Relaxed structures: Na2IrO3

In Na2IrO3, every Ir atom was replaced by Mn or Ru. Each began in the structure of Na2IrO3, and the atoms and the lattice relaxed within its symmetry.

Na2MnO3 (C2/m), spin-polarized, not the ground state, relaxed in PBE (VASP):
{"group": "C2/m", "cell": {"a": 5.247, "b": 9.097, "c": 5.675, "beta": 108.55}, "sites": [["Mn", "4g", 0, 0.3326, 0], ["Na", "2a", 0, 0, 0], ["Na", "2d", 0, 0.5, 0.5], ["Na", "4h", 0, 0.158, 0.5], ["O", "4i", 0.1912, 0.5, 0.1996], ["O", "8j", 0.2435, 0.311, 0.8016]]}
